Relaxed structures: NiCo2CuAl4

In NiCo2CuAl4, every Ni atom was replaced by Rh, Ir or Pt. Each began in the structure of NiCo2CuAl4, and the atoms and the lattice relaxed within its symmetry.

RhCo2CuAl4 (R-3m), relaxed in PBEsol (VASP):
{"group": "R-3m", "cell": {"a": 4.096, "c": 20.135}, "sites": [["Al", "6c", 0, 0, 0.1244], ["Al", "6c", 0, 0, 0.3742], ["Co", "6c", 0, 0, 0.2494], ["Cu", "3a", 0, 0, 0], ["Rh", "3b", 0, 0, 0.5]]}

PtCo2CuAl4 (R-3m), relaxed in PBEsol (VASP):
{"group": "R-3m", "cell": {"a": 4.121, "c": 20.234}, "sites": [["Al", "6c", 0, 0, 0.1219], ["Al", "6c", 0, 0, 0.3722], ["Co", "6c", 0, 0, 0.248], ["Cu", "3a", 0, 0, 0], ["Pt", "3b", 0, 0, 0.5]]}

PtCo2CuAl4 (R-3m), held on the lattice of NiCo2CuAl4, relaxed in r2SCAN (VASP):
{"group": "R-3m", "cell": {"a": 4.048, "c": 19.891}, "sites": [["Al", "6c", 0, 0, 0.1214], ["Al", "6c", 0, 0, 0.3719], ["Co", "6c", 0, 0, 0.248], ["Cu", "3a", 0, 0, 0], ["Pt", "3b", 0, 0, 0.5]]}

PtCo2CuAl4 (R-3m), held on the lattice of NiCo2CuAl4, relaxed in PBEsol (VASP):
{"group": "R-3m", "cell": {"a": 4.05, "c": 19.896}, "sites": [["Al", "6c", 0, 0, 0.1215], ["Al", "6c", 0, 0, 0.3719], ["Co", "6c", 0, 0, 0.248], ["Cu", "3a", 0, 0, 0], ["Pt", "3b", 0, 0, 0.5]]}
